Relaxed structures from a DFT study of Sn on Se's site in ZnSe (F-43m)

They can include metastable forms and reference structures, such as a clean host or a free molecule. Learned potentials proposed many of the starting structures, and made any amorphous part.

A periodic cell (Se26SnZn27, charge +2), relaxed in DD-RSH-CAM:
54
Lattice="-8.4998 0 8.4998 0 8.4998 8.4998 -8.4998 8.4998 0" pbc="T T T"
Zn -5.697 5.684 0.044
Zn -8.464 5.662 2.815
Zn -2.87 5.667 2.834
Zn -5.43 8.484 3.133
Zn -0.349 3.261 3.183
Se -9.844 9.834 4.195
Se -4.231 4.2 4.256
Se -7.059 7.053 4.276
Zn -5.655 5.62 5.667
Zn -11.335 5.677 5.669
Zn -2.841 8.38 5.664
Zn -8.441 8.467 5.724
Zn -11.306 11.289 5.652
Zn -8.494 14.164 5.707
Zn -5.642 11.323 5.756
Se -7.153 4.227 7.073
Se -4.257 7.019 7.109
Se -9.923 7.087 7.087
Se -12.744 9.844 7.087
Se -7.07 9.903 7.107
Se -9.909 12.702 7.08
Zn -5.333 3.175 8.158
Zn -8.488 5.721 8.505
Zn -5.656 8.485 8.5
Zn -8.485 11.32 8.516
Zn -2.915 11.329 8.481
Zn -11.305 14.134 8.505
Zn -11.292 8.482 8.555
Se -9.95 4.26 9.847
Se -7.082 7.089 9.92
Se -9.898 9.907 9.929
Se -4.26 9.905 9.912
Se -7.077 12.734 9.922
Se -9.883 15.593 9.896
Se -12.776 7.115 9.951
Sn -15.715 9.527 10.043
Se -12.736 12.726 9.982
Zn -5.67 5.72 11.323
Zn -8.504 8.489 11.34
Zn -2.87 8.477 11.28
Zn -5.67 11.322 11.327
Zn -11.261 11.315 11.358
Se -9.898 7.026 12.741
Se -7.089 9.907 12.734
Se -9.905 12.808 12.729
Se -12.741 15.587 12.749
Se -15.507 12.753 12.787
Se -12.631 9.983 12.882
Zn -5.705 8.487 14.119
Zn -8.521 11.327 14.082
Se -10.063 10.004 15.438
Se -12.775 12.821 15.612
Se -15.597 15.615 15.609
Zn -8.782 8.515 16.702

A periodic cell (Se26SnZn27, charge +1, net moment 1 μB), relaxed in DD-RSH-CAM:
54
Lattice="-8.4998 0 8.4998 0 8.4998 8.4998 -8.4998 8.4998 0" pbc="T T T"
Zn -5.684 5.689 0.027
Zn -8.477 5.676 2.82
Zn -2.866 5.657 2.855
Zn -5.489 8.486 3.007
Se -9.852 9.892 4.197
Se -4.25 4.203 4.274
Se -7.059 7.054 4.271
Zn -5.678 5.63 5.673
Zn -11.336 5.67 5.674
Zn -2.846 8.406 5.679
Zn -8.455 8.491 5.68
Zn -11.312 11.29 5.654
Zn -5.644 11.323 5.714
Zn -8.516 14.154 5.703
Se -7.166 4.23 7.081
Se -4.265 7.018 7.112
Se -9.918 7.104 7.068
Se -12.756 9.847 7.098
Se -7.073 9.908 7.096
Se -9.93 12.704 7.095
Zn -5.374 3.153 8.196
Zn -8.516 5.722 8.511
Zn -5.659 8.493 8.499
Zn -8.486 11.323 8.513
Zn -2.876 11.329 8.483
Zn -11.322 14.139 8.524
Zn -11.304 8.47 8.556
Se -9.974 4.295 9.865
Se -12.742 7.071 9.945
Se -7.081 7.087 9.922
Se -9.901 9.904 9.93
Se -4.254 9.91 9.913
Se -7.08 12.742 9.92
Se -9.901 15.58 9.894
Se -12.748 12.723 9.995
Sn -15.743 9.717 10.09
Zn -8.509 8.481 11.349
Zn -2.834 8.498 11.292
Zn -5.672 11.326 11.325
Zn -5.673 5.72 11.353
Zn -11.283 11.296 11.376
Zn -8.643 3.146 11.476
Se -7.089 9.906 12.74
Se -9.908 12.787 12.736
Se -12.722 15.603 12.749
Se -9.914 7.036 12.755
Se -15.526 12.789 12.81
Se -12.663 9.937 12.856
Zn -5.708 8.473 14.134
Zn -8.539 11.305 14.11
Se -10.024 9.949 15.488
Se -12.765 12.789 15.602
Se -15.595 15.57 15.575
Zn -8.651 8.51 16.788

A periodic cell (Se26SnZn27, net moment 2 μB), relaxed in DD-RSH-CAM:
54
Lattice="-8.4998 0 8.4998 0 8.4998 8.4998 -8.4998 8.4998 0" pbc="T T T"
Zn -5.668 2.839 2.829
Zn -8.482 5.694 2.822
Zn -2.839 5.663 2.833
Zn -0.138 2.955 2.957
Zn -5.532 8.515 2.982
Se -4.242 4.232 4.253
Se -7.064 7.064 4.271
Se -9.934 9.869 4.272
Zn -11.332 5.667 5.664
Zn -5.66 5.662 5.658
Zn -2.829 8.439 5.667
Zn -8.473 8.48 5.679
Zn -11.327 11.333 5.668
Zn -5.65 11.332 5.689
Zn -8.493 14.161 5.676
Se -7.11 4.27 7.047
Se -9.916 7.077 7.085
Se -4.252 7.053 7.096
Se -12.724 9.87 7.061
Se -7.078 9.912 7.09
Se -9.912 12.734 7.085
Zn -5.553 2.953 8.348
Zn -14.173 5.695 8.516
Zn -8.495 5.681 8.501
Zn -11.322 8.481 8.526
Zn -5.659 8.499 8.495
Zn -8.491 11.335 8.505
Zn -2.858 11.339 8.486
Zn -11.319 14.162 8.505
Se -9.942 4.266 9.891
Se -12.734 7.071 9.938
Se -7.08 7.083 9.917
Sn -15.565 9.848 9.93
Se -9.908 9.913 9.917
Se -4.253 9.914 9.916
Se -12.73 12.75 9.931
Se -7.079 12.75 9.917
Se -9.913 15.581 9.897
Zn -5.669 5.673 11.325
Zn -8.502 8.5 11.336
Zn -2.842 8.483 11.308
Zn -11.311 11.331 11.344
Se -9.9 7.052 12.742
Se -7.08 9.913 12.742
Se -9.906 12.777 12.731
Se -12.749 15.574 12.743
Se -12.654 9.948 12.844
Se -15.559 12.755 12.771
Zn -8.511 11.339 14.133
Zn -5.684 8.483 14.15
Se -10.007 9.961 15.487
Se -12.762 12.777 15.594
Se -15.593 15.576 15.574
Zn -8.634 8.536 16.845

A periodic cell (Se26SnZn27, charge -2), relaxed in DD-RSH-CAM:
54
Lattice="-8.4998 0 8.4998 0 8.4998 8.4998 -8.4998 8.4998 0" pbc="T T T"
Zn -8.482 8.493 0.021
Zn -5.662 2.846 2.835
Zn -8.51 5.688 2.846
Zn -11.314 8.493 2.84
Zn -0.025 2.839 2.864
Se -4.25 4.263 4.248
Se -7.086 7.053 4.278
Se -9.966 9.906 4.304
Zn -8.504 8.491 5.648
Zn -8.493 2.832 5.71
Zn -2.831 2.851 5.663
Zn -5.681 5.688 5.659
Zn -14.158 8.493 5.684
Se -7.057 4.287 7.042
Se -12.69 9.906 7.027
Se -9.902 7.062 7.093
Se -4.242 7.091 7.072
Se -7.085 9.915 7.08
Se -9.912 12.761 7.083
Zn -11.289 2.833 8.501
Zn -8.489 5.623 8.506
Zn -14.152 5.69 8.485
Zn -2.828 5.689 8.504
Zn -11.348 8.492 8.491
Zn -5.659 8.501 8.492
Zn -14.126 11.339 8.473
Zn -8.501 11.345 8.496
Se -9.957 4.289 9.936
Se -12.715 7.05 9.909
Se -7.079 7.08 9.916
Se -9.916 9.915 9.912
Se -4.245 9.914 9.921
Sn -15.584 9.969 9.91
Se -12.698 12.794 9.901
Se -7.081 12.757 9.915
Se -9.949 15.546 9.924
Zn -11.335 5.688 11.32
Zn -14.188 8.499 11.304
Zn -8.503 8.502 11.337
Zn -11.369 11.335 11.333
Zn -14.169 14.128 11.327
Se -12.754 15.564 12.744
Se -9.922 7.093 12.756
Se -12.732 9.9 12.763
Se -7.075 9.915 12.752
Se -9.91 12.723 12.753
Se -15.596 12.792 12.795
Zn -14.163 11.334 14.125
Zn -8.488 5.689 14.168
Zn -11.334 8.55 14.162
Zn -11.329 14.155 14.167
Se -15.575 15.549 15.55
Se -9.933 9.897 15.564
Se -12.746 12.724 15.585

A periodic cell (Se26SnZn27, charge -1, net moment 1 μB), relaxed in DD-RSH-CAM:
54
Lattice="-8.4998 0 8.4998 0 8.4998 8.4998 -8.4998 8.4998 0" pbc="T T T"
Zn -8.506 5.671 2.838
Zn -2.83 5.655 2.834
Zn -11.289 8.512 2.821
Zn -5.635 8.432 2.879
Se -9.874 9.955 4.214
Se -4.243 4.225 4.254
Se -7.085 7.023 4.292
Zn -8.491 8.509 5.632
Zn -11.328 5.666 5.667
Zn -5.661 5.655 5.668
Zn -14.17 8.508 5.698
Zn -11.331 11.297 5.664
Zn -8.507 14.156 5.666
Se -7.126 4.297 7.045
Se -9.934 7.123 7.067
Se -4.249 7.068 7.084
Se -7.076 9.912 7.074
Se -12.782 9.951 7.119
Se -9.92 12.722 7.079
Zn -0.026 8.43 8.446
Zn -5.694 3.012 8.519
Zn -14.154 5.669 8.495
Zn -8.518 5.705 8.481
Zn -11.367 8.508 8.511
Zn -5.658 8.501 8.494
Zn -8.494 11.329 8.502
Zn -11.332 14.157 8.495
Se -9.944 4.293 9.879
Se -12.712 7.03 9.92
Se -7.076 7.081 9.92
Sn -15.587 9.841 9.913
Se -9.922 9.912 9.921
Se -4.237 9.91 9.915
Se -7.081 12.746 9.917
Se -9.948 15.529 9.913
Se -12.71 12.794 9.957
Zn -8.455 3.016 11.313
Zn -8.503 8.5 11.338
Zn -5.666 11.33 11.329
Zn -11.351 11.314 11.357
Zn -14.137 14.206 11.358
Se -9.914 7.068 12.748
Se -12.72 9.882 12.78
Se -7.08 9.911 12.757
Se -9.916 12.734 12.753
Se -15.531 12.803 12.797
Se -12.718 15.627 12.769
Zn -11.33 8.5 14.167
Zn -14.137 11.317 14.151
Zn -8.519 11.313 14.184
Se -15.572 15.519 15.538
Se -9.939 9.884 15.556
Se -12.736 12.734 15.585
Zn -11.305 11.314 16.982

A periodic cell (Se26SnZn27), relaxed in DD-RSH-CAM:
54
Lattice="-8.4998 0 8.4998 0 8.4998 8.4998 -8.4998 8.4998 0" pbc="T T T"
Zn -2.772 0.027 2.789
Zn -2.831 5.625 2.841
Zn -5.59 8.385 2.949
Se -9.76 9.988 4.098
Se -4.231 4.182 4.259
Se -7.085 6.997 4.297
Zn -8.465 8.525 5.617
Zn -5.697 0.031 5.72
Zn -5.641 5.626 5.661
Zn -11.329 5.686 5.666
Zn -2.829 8.452 5.663
Zn -11.336 11.246 5.667
Zn -8.518 14.121 5.662
Se -7.189 4.328 7.028
Se -9.97 7.2 7.042
Se -4.247 7.037 7.082
Se -7.068 9.907 7.078
Se -9.928 12.68 7.067
Se -12.909 9.997 7.242
Zn -8.551 5.788 8.449
Zn -0.074 8.382 8.386
Zn -11.396 8.532 8.54
Zn -5.651 8.488 8.486
Zn -8.491 11.312 8.507
Zn -11.328 14.126 8.479
Zn -5.661 14.151 8.504
Zn -5.788 3.199 8.595
Se -9.942 4.307 9.821
Se -12.717 7.013 9.931
Se -7.079 7.091 9.917
Sn -15.568 9.702 9.902
Se -9.921 9.908 9.929
Se -4.24 9.908 9.902
Se -7.081 12.729 9.915
Se -9.947 15.51 9.9
Se -12.709 12.816 10.01
Zn -8.397 3.188 11.266
Zn -8.51 8.49 11.343
Zn -5.673 11.313 11.323
Zn -8.501 14.15 11.326
Zn -5.605 5.791 11.382
Zn -11.336 11.299 11.369
Se -9.912 7.034 12.744
Se -12.705 9.873 12.795
Se -7.092 9.908 12.754
Se -9.929 12.748 12.753
Se -15.463 12.819 12.799
Se -12.691 15.702 12.797
Zn -14.114 11.297 14.178
Zn -8.541 11.3 14.157
Se -9.951 9.87 15.536
Se -15.577 15.493 15.531
Se -12.728 12.748 15.581
Zn -11.323 11.294 16.959

A periodic cell (Se26SnZn27, charge +2, net moment 2 μB), relaxed in DD-RSH-CAM:
54
Lattice="-8.4998 0 8.4998 0 8.4998 8.4998 -8.4998 8.4998 0" pbc="T T T"
Zn -2.858 5.676 2.861
Zn -0.213 3.236 3.053
Zn -5.387 8.27 3.069
Se -9.853 9.901 4.195
Se -4.256 4.228 4.262
Se -7.108 7.066 4.257
Zn -11.332 5.67 5.67
Zn -5.666 5.659 5.673
Zn -0.027 5.674 5.694
Zn -8.472 8.518 5.708
Zn -2.843 8.476 5.678
Zn -11.314 11.327 5.653
Zn -5.666 11.32 5.716
Se -7.148 4.247 7.079
Se -9.916 7.099 7.061
Se -4.258 7.062 7.099
Se -12.739 9.86 7.081
Se -7.075 9.914 7.103
Se -9.923 12.727 7.098
Zn -5.334 3.179 8.169
Zn -0.224 8.275 8.211
Zn -8.502 5.735 8.507
Zn -11.277 8.499 8.527
Zn -5.667 8.496 8.507
Zn -8.494 11.326 8.51
Zn -2.876 11.321 8.504
Zn -5.675 14.119 8.513
Zn -11.331 14.161 8.506
Se -9.975 4.314 9.858
Se -12.73 7.054 9.878
Se -7.083 7.091 9.924
Se -9.898 9.908 9.928
Se -4.262 9.915 9.914
Se -7.08 12.73 9.92
Se -9.907 15.574 9.946
Se -12.74 12.743 9.986
Sn -15.858 9.703 10.192
Zn -5.668 5.735 11.342
Zn -8.504 8.487 11.343
Zn -2.867 8.521 11.31
Zn -11.281 11.302 11.348
Zn -5.67 11.327 11.333
Zn -8.486 14.115 11.326
Se -7.087 9.908 12.736
Se -9.922 7.071 12.76
Se -12.72 9.945 12.792
Se -15.518 12.813 12.816
Se -9.917 12.755 12.755
Se -12.719 15.6 12.753
Zn -5.687 8.5 14.113
Zn -8.508 11.306 14.118
Se -9.956 9.948 15.552
Se -12.742 12.752 15.582
Se -15.536 15.55 15.563

A periodic cell (Se26SnZn27, charge +1, net moment 3 μB), relaxed in DD-RSH-CAM:
54
Lattice="-8.4998 0 8.4998 0 8.4998 8.4998 -8.4998 8.4998 0" pbc="T T T"
Zn -5.668 2.833 2.838
Zn -2.839 5.676 2.852
Zn -0.185 3.018 3.022
Zn -5.487 8.32 3.017
Se -4.253 4.249 4.252
Se -7.114 7.059 4.275
Se -9.942 9.881 4.284
Zn -2.834 2.861 5.672
Zn -11.333 5.666 5.671
Zn -5.655 5.673 5.669
Zn -0.016 5.675 5.675
Zn -8.495 8.504 5.707
Zn -2.835 8.496 5.672
Zn -5.671 11.329 5.701
Se -7.112 4.271 7.061
Se -9.918 7.072 7.087
Se -4.249 7.082 7.087
Se -12.722 9.879 7.062
Se -7.081 9.912 7.1
Se -9.912 12.748 7.093
Zn -5.482 3.015 8.323
Zn -0.181 8.321 8.327
Zn -8.494 5.695 8.509
Zn -2.832 5.673 8.49
Zn -11.298 8.504 8.508
Zn -5.667 8.498 8.507
Zn -8.5 11.332 8.506
Zn -2.862 11.329 8.509
Zn -5.673 14.134 8.508
Se -9.946 4.274 9.893
Se -12.731 7.059 9.887
Se -7.083 7.087 9.924
Sn -15.586 9.935 9.921
Se -9.905 9.911 9.924
Se -4.26 9.912 9.921
Se -7.083 12.735 9.922
Se -12.72 12.771 9.954
Se -9.936 15.556 9.957
Zn -5.672 5.696 11.335
Zn -8.5 8.498 11.339
Zn -2.868 8.505 11.335
Zn -11.304 11.327 11.336
Zn -8.495 14.133 11.336
Se -7.084 9.912 12.745
Se -9.919 7.083 12.757
Se -12.73 9.942 12.777
Se -9.919 12.746 12.76
Se -15.555 12.772 12.786
Se -12.747 15.573 12.759
Zn -5.672 8.505 14.136
Zn -8.496 11.327 14.144
Se -9.939 9.942 15.567
Se -12.746 12.748 15.586
Se -15.551 15.559 15.569

A periodic cell (Se26SnZn27, charge +2, net moment 2 μB), relaxed in HSE06:
54
Lattice="-8.4998 0 8.4998 0 8.4998 8.4998 -8.4998 8.4998 0" pbc="T T T"
Zn -2.856 5.68 2.862
Zn -0.193 3.209 3.034
Zn -5.417 8.287 3.051
Se -9.865 9.904 4.207
Se -4.252 4.229 4.258
Se -7.104 7.054 4.271
Zn -2.817 2.841 5.656
Zn -11.329 5.673 5.668
Zn -5.655 5.653 5.678
Zn -0.026 5.676 5.69
Zn -8.472 8.518 5.71
Zn -2.843 8.478 5.677
Zn -5.665 11.321 5.715
Se -7.138 4.247 7.076
Se -9.912 7.095 7.067
Se -4.255 7.063 7.096
Se -12.734 9.871 7.074
Se -7.074 9.914 7.103
Se -9.917 12.729 7.094
Zn -5.335 3.175 8.171
Zn -0.206 8.292 8.242
Zn -8.498 5.733 8.51
Zn -11.277 8.504 8.525
Zn -5.663 8.498 8.503
Zn -8.497 11.327 8.508
Zn -2.875 11.323 8.502
Zn -5.677 14.125 8.514
Zn -11.337 14.155 8.495
Se -9.973 4.309 9.867
Se -12.73 7.059 9.884
Se -7.081 7.098 9.921
Se -9.895 9.905 9.928
Se -4.261 9.916 9.913
Se -7.079 12.725 9.919
Se -9.922 15.561 9.943
Se -12.737 12.745 9.979
Sn -15.874 9.693 10.208
Zn -5.672 5.735 11.337
Zn -8.507 8.486 11.347
Zn -2.87 8.521 11.31
Zn -11.282 11.303 11.346
Zn -5.668 11.328 11.335
Zn -8.484 14.117 11.324
Se -7.087 9.907 12.735
Se -9.926 7.072 12.764
Se -12.723 9.936 12.787
Se -15.525 12.808 12.813
Se -9.916 12.754 12.753
Se -12.724 15.595 12.75
Zn -5.685 8.504 14.113
Zn -8.506 11.306 14.118
Se -9.95 9.939 15.556
Se -12.742 12.759 15.581
Se -15.543 15.554 15.563

A periodic cell (Se26SnZn27, charge +1, net moment 3 μB), relaxed in HSE06:
54
Lattice="-8.4998 0 8.4998 0 8.4998 8.4998 -8.4998 8.4998 0" pbc="T T T"
Zn -5.667 2.833 2.838
Zn -2.838 5.675 2.848
Zn -0.157 2.99 2.995
Zn -5.512 8.345 2.994
Se -4.252 4.248 4.254
Se -7.103 7.064 4.269
Se -9.936 9.894 4.277
Zn -2.834 2.856 5.671
Zn -11.333 5.668 5.672
Zn -5.658 5.674 5.669
Zn -0.012 5.674 5.674
Zn -8.493 8.508 5.697
Zn -2.836 8.5 5.672
Zn -5.675 11.326 5.693
Se -7.098 4.264 7.068
Se -9.914 7.077 7.089
Se -4.249 7.08 7.089
Se -12.728 9.895 7.068
Se -7.083 9.911 7.098
Se -9.915 12.747 7.092
Zn -5.51 2.989 8.35
Zn -0.156 8.346 8.352
Zn -8.492 5.688 8.511
Zn -2.832 5.674 8.495
Zn -11.307 8.507 8.51
Zn -5.667 8.5 8.506
Zn -8.501 11.333 8.506
Zn -2.855 11.327 8.511
Zn -5.675 14.142 8.511
Se -9.938 4.265 9.906
Se -12.737 7.064 9.901
Se -7.082 7.083 9.922
Sn -15.586 9.937 9.921
Se -9.909 9.911 9.922
Se -4.255 9.911 9.922
Se -7.083 12.737 9.922
Se -12.727 12.764 9.941
Se -9.93 15.562 9.945
Zn -5.675 5.689 11.332
Zn -8.499 8.5 11.338
Zn -2.86 8.508 11.333
Zn -11.311 11.326 11.332
Zn -8.493 14.141 11.333
Se -7.083 9.911 12.749
Se -9.918 7.082 12.756
Se -12.735 9.931 12.77
Se -9.916 12.743 12.757
Se -15.567 12.764 12.778
Se -12.75 15.576 12.756
Zn -5.673 8.508 14.145
Zn -8.493 11.326 14.152
Se -9.932 9.93 15.574
Se -12.75 12.743 15.588
Se -15.564 15.563 15.575

A periodic cell (Se26SnZn27, net moment 2 μB), relaxed in DD-RSH-CAM:
54
Lattice="-8.4998 0 8.4998 0 8.4998 8.4998 -8.4998 8.4998 0" pbc="T T T"
Zn -5.671 2.834 2.841
Zn -2.837 5.648 2.834
Zn -8.465 5.704 2.83
Zn -0.168 2.934 2.901
Se -4.237 4.227 4.261
Se -7.029 7.08 4.257
Se -9.941 9.866 4.257
Zn -8.459 8.48 5.65
Zn -5.66 5.656 5.667
Zn -2.828 8.429 5.68
Zn -11.325 11.309 5.673
Zn -5.671 11.326 5.658
Zn -8.491 14.15 5.68
Se -7.09 4.258 7.071
Se -4.245 7.047 7.107
Se -9.902 7.079 7.069
Se -12.72 9.863 7.075
Se -7.081 9.911 7.08
Se -9.917 12.729 7.091
Zn -5.531 2.946 8.381
Zn -0.163 8.565 8.405
Zn -14.19 5.708 8.515
Zn -8.498 5.676 8.496
Zn -11.298 8.467 8.525
Zn -5.668 8.494 8.493
Zn -8.486 11.33 8.508
Zn -2.904 11.348 8.468
Zn -11.32 14.148 8.523
Se -9.964 4.263 9.866
Se -12.717 7.058 9.931
Se -7.087 7.08 9.917
Sn -15.545 9.847 9.936
Se -9.896 9.908 9.926
Se -4.268 9.915 9.913
Se -7.078 12.75 9.922
Se -9.927 15.578 9.917
Se -12.721 12.744 9.96
Zn -5.683 5.664 11.331
Zn -2.873 8.473 11.316
Zn -13.992 8.53 11.446
Zn -8.499 8.491 11.35
Zn -11.278 11.331 11.363
Se -9.91 7.046 12.75
Se -15.596 12.735 12.743
Se -9.884 12.786 12.748
Se -12.642 9.949 12.846
Se -7.085 9.911 12.762
Se -12.771 15.569 12.756
Zn -8.504 11.333 14.162
Zn -11.335 14.162 14.165
Zn -14.2 16.975 14.182
Se -10.014 9.962 15.506
Se -12.798 12.787 15.574
Se -15.633 15.592 15.598

A periodic cell (Se26SnZn27, charge +3, atomic moments summing to 0.6 μB), relaxed in r2SCAN:
54
Lattice="-8.4998 0 8.4998 0 8.4998 8.4998 -8.4998 8.4998 0" pbc="T T T"
Zn -5.63 2.832 2.821
Zn -2.791 5.713 2.927
Zn -5.254 8.211 3.126
Zn -0.366 3.087 3.388
Se -4.203 4.242 4.228
Se -7.114 7.169 4.157
Se -10.038 9.824 4.365
Zn -8.419 2.92 5.521
Zn -5.583 5.807 5.521
Zn -2.783 8.395 5.618
Zn -11.324 5.677 5.657
Zn -8.469 8.516 5.721
Zn -8.443 14.105 5.724
Zn -11.417 11.331 5.766
Zn -5.636 11.274 5.752
Se -7.063 4.427 6.898
Se -9.937 7.1 7.067
Se -4.193 7.09 7.077
Se -12.83 9.893 7.144
Se -7.064 9.895 7.113
Se -9.909 12.709 7.1
Zn -0.346 7.975 8.243
Zn -5.631 3.071 8.286
Zn -8.417 5.804 8.41
Zn -5.633 8.5 8.492
Zn -11.294 8.55 8.496
Zn -8.488 11.318 8.51
Zn -2.897 11.321 8.511
Zn -11.387 14.069 8.488
Zn -5.644 14.081 8.546
Sn -7.974 2.012 9.31
Se -9.758 4.168 9.861
Se -12.653 7.02 9.885
Se -7.048 7.095 9.906
Se -9.895 9.909 9.918
Se -4.233 9.903 9.911
Se -12.805 12.698 9.934
Se -7.065 12.711 9.925
Se -10.025 15.463 9.987
Zn -5.669 5.689 11.309
Zn -8.451 8.535 11.294
Zn -2.92 8.474 11.341
Zn -11.281 11.336 11.289
Zn -8.459 14.117 11.311
Se -7.053 9.922 12.723
Se -9.93 12.771 12.723
Se -9.782 7.058 12.762
Se -12.632 9.941 12.811
Se -15.503 12.699 12.792
Se -12.784 15.553 12.774
Zn -5.675 8.523 14.136
Se -12.708 12.737 15.584
Se -15.508 15.532 15.611
Se -9.738 9.99 15.651
